Relaxed structures: MgSe

In MgSe, one Mg atom in 27 was replaced by Ca or Mn. All runs used one cell of 54 atoms, in which the atoms and the lattice relaxed.

Ca substituting for Mg in MgSe (Fm-3m), 1 in 27, relaxed in HSE06:
{"group": "Fm-3m", "cell": {"a": 16.456}, "sites": [["Ca", "4a", 0, 0, 0], ["Mg", "24e", 0, 0, 0.3344], ["Mg", "32f", 0.1666, 0.1666, 0.3334], ["Mg", "48h", 0, 0.1674, 0.1674], ["Se", "4b", 0, 0, 0.5], ["Se", "24e", 0, 0, 0.173], ["Se", "32f", 0.1667, 0.1667, 0.1667], ["Se", "48i", 0, 0.1667, 0.3333]]}

Ca substituting for Mg in MgSe (Fm-3m), 1 in 27, relaxed in PBEsol:
{"group": "Fm-3m", "cell": {"a": 16.403}, "sites": [["Ca", "4a", 0, 0, 0], ["Mg", "24e", 0, 0, 0.3344], ["Mg", "32f", 0.1666, 0.1666, 0.3334], ["Mg", "48h", 0, 0.1673, 0.1673], ["Se", "4b", 0, 0, 0.5], ["Se", "24e", 0, 0, 0.1726], ["Se", "32f", 0.1666, 0.1666, 0.1666], ["Se", "48i", 0, 0.1667, 0.3333]]}

Ca substituting for Mg in MgSe (Fm-3m), 1 in 27, relaxed in r2SCAN:
{"group": "Fm-3m", "cell": {"a": 16.475}, "sites": [["Ca", "4a", 0, 0, 0], ["Mg", "24e", 0, 0, 0.3343], ["Mg", "32f", 0.1666, 0.1666, 0.3334], ["Mg", "48h", 0, 0.1674, 0.1674], ["Se", "4b", 0, 0, 0.5], ["Se", "24e", 0, 0, 0.1728], ["Se", "32f", 0.1667, 0.1667, 0.1667], ["Se", "48i", 0, 0.1667, 0.3333]]}

Mn substituting for Mg in MgSe (Fm-3m), 1 in 27, spin-polarized, relaxed in HSE06:
{"group": "Fm-3m", "cell": {"a": 16.399}, "sites": [["Mg", "24e", 0, 0, 0.3334], ["Mg", "32f", 0.1667, 0.1667, 0.3333], ["Mg", "48h", 0, 0.1666, 0.1666], ["Mn", "4a", 0, 0, 0], ["Se", "4b", 0, 0, 0.5], ["Se", "24e", 0, 0, 0.1667], ["Se", "32f", 0.1667, 0.1667, 0.1667], ["Se", "48i", 0, 0.1667, 0.3333]]}

Mn substituting for Mg in MgSe (Fm-3m), 1 in 27, spin-polarized, relaxed in PBEsol:
{"group": "Fm-3m", "cell": {"a": 16.34}, "sites": [["Mg", "24e", 0, 0, 0.3331], ["Mg", "32f", "1/6", "1/6", "1/3"], ["Mg", "48h", 0, 0.1665, 0.1665], ["Mn", "4a", 0, 0, 0], ["Se", "4b", 0, 0, 0.5], ["Se", "24e", 0, 0, 0.165], ["Se", "32f", 0.1667, 0.1667, 0.1667], ["Se", "48i", 0, 0.1667, 0.3333]]}

Mn substituting for Mg in MgSe (Fm-3m), 1 in 27, spin-polarized, relaxed in r2SCAN:
{"group": "Fm-3m", "cell": {"a": 16.416}, "sites": [["Mg", "24e", 0, 0, 0.3334], ["Mg", "32f", 0.1667, 0.1667, 0.3333], ["Mg", "48h", 0, 0.1666, 0.1666], ["Mn", "4a", 0, 0, 0], ["Se", "4b", 0, 0, 0.5], ["Se", "24e", 0, 0, 0.1663], ["Se", "32f", 0.1667, 0.1667, 0.1667], ["Se", "48i", 0, 0.1667, 0.3333]]}
